Relaxed structures: Ni3S2

Films of Ni3S2 with (0001) faces were cut to different thicknesses. Each has the bulk's composition, and bare surfaces. The in-plane lattice was held at the bulk's, and all atoms relaxed.

The (0001) surface of Ni3S2 (R32), 4.8 Å film, relaxed in PBE:
10
Lattice="5.7228 0 0 -2.8614 4.9561 0 0 0 16.6416" pbc="T T F"
S 0 3.304 6.345
Ni 2.211 0.247 7.174
Ni 4.404 1.792 7.174
Ni 1.969 2.918 7.174
S 0 0 7.87
S 2.861 1.652 8.771
Ni -0.65 1.405 9.467
Ni 1.969 3.69 9.467
Ni -1.319 4.816 9.467
S 0 3.304 10.297

The (0001) surface of Ni3S2 (R32), 4.8 Å film, relaxed in r2SCAN:
10
Lattice="5.6774 0 0 -2.8387 4.9168 0 0 0 16.6416" pbc="T T F"
S 0 3.278 6.41
Ni 2.196 0.287 7.184
Ni 4.331 1.758 7.184
Ni 1.989 2.872 7.184
S 0 0 7.844
S 2.839 1.639 8.797
Ni -0.643 1.352 9.458
Ni 1.989 3.684 9.458
Ni -1.346 4.797 9.458
S 0 3.278 10.231

The (0001) surface of Ni3S2 (R32), 7.1 Å film, relaxed in PBE:
15
Lattice="5.7228 0 0 -2.8614 4.9561 0 0 0 19.0195" pbc="T T F"
S 0 3.304 6.432
Ni 2.178 0.283 7.163
Ni 4.389 1.745 7.163
Ni 2.018 2.928 7.163
S 0 0 7.739
S 2.861 1.652 8.745
Ni 1.447 0 9.51
Ni -0.723 1.253 9.51
Ni 2.138 3.703 9.51
S 0 3.304 10.275
S 0 0 11.281
Ni -0.844 2.028 11.857
Ni 1.527 3.211 11.857
Ni -0.683 4.673 11.857
S 2.861 1.652 12.588

The (0001) surface of Ni3S2 (R32), 7.1 Å film, relaxed in r2SCAN:
15
Lattice="5.6774 0 0 -2.8387 4.9168 0 0 0 19.0195" pbc="T T F"
S 0 3.278 6.507
Ni 2.161 0.313 7.188
Ni 4.326 1.715 7.188
Ni 2.029 2.889 7.188
S 0 0 7.747
S 2.839 1.639 8.772
Ni 1.43 0 9.51
Ni -0.715 1.238 9.51
Ni 2.124 3.679 9.51
S 0 3.278 10.247
S 0 0 11.272
Ni -0.81 2.028 11.832
Ni 1.488 3.202 11.832
Ni -0.678 4.604 11.832
S 2.839 1.639 12.512

The (0001) surface of Ni3S2 (R32), 9.5 Å film, relaxed in PBE:
20
Lattice="5.7228 0 0 -2.8614 4.9561 0 0 0 21.3974" pbc="T T F"
S 0 3.304 6.476
Ni 2.188 0.295 7.177
Ni 4.373 1.747 7.177
Ni 2.023 2.914 7.177
S 0 0 7.714
S 2.861 1.652 8.798
Ni -0.723 1.265 9.513
Ni 2.127 3.697 9.513
Ni -1.404 4.95 9.513
S 0 3.304 10.157
S 0 0 11.241
Ni -0.723 2.039 11.885
Ni 1.457 3.31 11.885
Ni -0.734 4.563 11.885
S 2.861 1.652 12.599
S 0 3.304 13.683
Ni 2.023 0.39 14.221
Ni 4.373 1.557 14.221
Ni 2.188 3.009 14.221
S 0 0 14.921

The (0001) surface of Ni3S2 (R32), 9.5 Å film, relaxed in r2SCAN:
20
Lattice="5.6774 0 0 -2.8387 4.9168 0 0 0 21.3974" pbc="T T F"
S 0 3.278 6.559
Ni 2.173 0.323 7.218
Ni 4.311 1.72 7.218
Ni 2.032 2.874 7.218
S 0 0 7.736
S 2.839 1.639 8.843
Ni -0.715 1.25 9.528
Ni 2.114 3.673 9.528
Ni -1.399 4.911 9.528
S 0 3.278 10.157
S 0 0 11.24
Ni -0.715 2.028 11.869
Ni 1.44 3.284 11.869
Ni -0.725 4.522 11.869
S 2.839 1.639 12.555
S 0 3.278 13.662
Ni 2.032 0.404 14.179
Ni 4.311 1.558 14.179
Ni 2.173 2.955 14.179
S 0 0 14.839
